Relaxed structures: TiAgAl2

In TiAgAl2, every Ag atom was replaced by Ru or Rh. Each began in the structure of TiAgAl2, and the atoms and the lattice relaxed within its symmetry.

TiAgAl2 (P-6m2), relaxed in r2SCAN (VASP):
{"group": "P-6m2", "cell": {"a": 2.896, "c": 8.965}, "sites": [["Ag", "1f", "2/3", "1/3", 0.5], ["Al", "2h", "1/3", "2/3", 0.2512], ["Ti", "1e", "2/3", "1/3", 0]]}

TiAgAl2 (P-6m2), relaxed in BEEF-vdW (VASP):
{"group": "P-6m2", "cell": {"a": 2.921, "c": 9.05}, "sites": [["Ag", "1f", "2/3", "1/3", 0.5], ["Al", "2h", "1/3", "2/3", 0.2484], ["Ti", "1e", "2/3", "1/3", 0]]}

TiAgAl2 (P-6m2), relaxed in LDA (GPAW):
{"group": "P-6m2", "cell": {"a": 2.858, "c": 8.818}, "sites": [["Ag", "1f", "2/3", "1/3", 0.5], ["Al", "2h", "1/3", "2/3", 0.2515], ["Ti", "1e", "2/3", "1/3", 0]]}

TiAgAl2 (P-6m2), relaxed in LAK (VASP):
{"group": "P-6m2", "cell": {"a": 2.927, "c": 9.122}, "sites": [["Ag", "1f", "2/3", "1/3", 0.5], ["Al", "2h", "1/3", "2/3", 0.2479], ["Ti", "1e", "2/3", "1/3", 0]]}

TiAgAl2 (P-6m2), relaxed in WC (SIESTA):
{"group": "P-6m2", "cell": {"a": 2.891, "c": 8.971}, "sites": [["Ag", "1f", "2/3", "1/3", 0.5], ["Al", "2h", "1/3", "2/3", 0.2509], ["Ti", "1e", "2/3", "1/3", 0]]}

TiRuAl2 (P-6m2), relaxed in PBEsol (VASP):
{"group": "P-6m2", "cell": {"a": 2.863, "c": 8.437}, "sites": [["Al", "2h", "1/3", "2/3", 0.2701], ["Ru", "1f", "2/3", "1/3", 0.5], ["Ti", "1e", "2/3", "1/3", 0]]}

TiRuAl2 (P-6m2), relaxed in BEEF-vdW (VASP):
{"group": "P-6m2", "cell": {"a": 2.895, "c": 8.493}, "sites": [["Al", "2h", "1/3", "2/3", 0.2693], ["Ru", "1f", "2/3", "1/3", 0.5], ["Ti", "1e", "2/3", "1/3", 0]]}

TiRuAl2 (P-6m2), relaxed in LDA (GPAW):
{"group": "P-6m2", "cell": {"a": 2.84, "c": 8.369}, "sites": [["Al", "2h", "1/3", "2/3", 0.2698], ["Ru", "1f", "2/3", "1/3", 0.5], ["Ti", "1e", "2/3", "1/3", 0]]}

TiRuAl2 (P-6m2), relaxed in LAK (VASP):
{"group": "P-6m2", "cell": {"a": 2.911, "c": 8.479}, "sites": [["Al", "2h", "1/3", "2/3", 0.2704], ["Ru", "1f", "2/3", "1/3", 0.5], ["Ti", "1e", "2/3", "1/3", 0]]}

TiRhAl2 (P-6m2), relaxed in r2SCAN (VASP):
{"group": "P-6m2", "cell": {"a": 2.899, "c": 8.372}, "sites": [["Al", "2h", "1/3", "2/3", 0.272], ["Rh", "1f", "2/3", "1/3", 0.5], ["Ti", "1e", "2/3", "1/3", 0]]}

TiRhAl2 (P-6m2), relaxed in BEEF-vdW (VASP):
{"group": "P-6m2", "cell": {"a": 2.92, "c": 8.413}, "sites": [["Al", "2h", "1/3", "2/3", 0.2698], ["Rh", "1f", "2/3", "1/3", 0.5], ["Ti", "1e", "2/3", "1/3", 0]]}

TiRhAl2 (P-6m2), relaxed in LDA (GPAW):
{"group": "P-6m2", "cell": {"a": 2.864, "c": 8.289}, "sites": [["Al", "2h", "1/3", "2/3", 0.2703], ["Rh", "1f", "2/3", "1/3", 0.5], ["Ti", "1e", "2/3", "1/3", 0]]}

TiRhAl2 (P-6m2), relaxed in LAK (VASP):
{"group": "P-6m2", "cell": {"a": 2.931, "c": 8.415}, "sites": [["Al", "2h", "1/3", "2/3", 0.2712], ["Rh", "1f", "2/3", "1/3", 0.5], ["Ti", "1e", "2/3", "1/3", 0]]}

TiRhAl2 (P-6m2), relaxed in WC (SIESTA):
{"group": "P-6m2", "cell": {"a": 2.888, "c": 8.423}, "sites": [["Al", "2h", "1/3", "2/3", 0.27], ["Rh", "1f", "2/3", "1/3", 0.5], ["Ti", "1e", "2/3", "1/3", 0]]}

TiRhAl2 (P-6m2), held on the lattice of TiAgAl2, relaxed in r2SCAN (VASP):
{"group": "P-6m2", "cell": {"a": 2.897, "c": 8.963}, "sites": [["Al", "2h", "1/3", "2/3", 0.2769], ["Rh", "1f", "2/3", "1/3", 0.5], ["Ti", "1e", "2/3", "1/3", 0]]}

TiRhAl2 (P-6m2), held on the lattice of TiAgAl2, relaxed in BEEF-vdW (VASP):
{"group": "P-6m2", "cell": {"a": 2.921, "c": 9.051}, "sites": [["Al", "2h", "1/3", "2/3", 0.2745], ["Rh", "1f", "2/3", "1/3", 0.5], ["Ti", "1e", "2/3", "1/3", 0]]}

TiRhAl2 (P-6m2), held on the lattice of TiAgAl2, relaxed in LDA (GPAW):
{"group": "P-6m2", "cell": {"a": 2.859, "c": 8.816}, "sites": [["Al", "2h", "1/3", "2/3", 0.2744], ["Rh", "1f", "2/3", "1/3", 0.5], ["Ti", "1e", "2/3", "1/3", 0]]}

TiRhAl2 (P-6m2), held on the lattice of TiAgAl2, relaxed in LAK (VASP):
{"group": "P-6m2", "cell": {"a": 2.927, "c": 9.123}, "sites": [["Al", "2h", "1/3", "2/3", 0.2759], ["Rh", "1f", "2/3", "1/3", 0.5], ["Ti", "1e", "2/3", "1/3", 0]]}
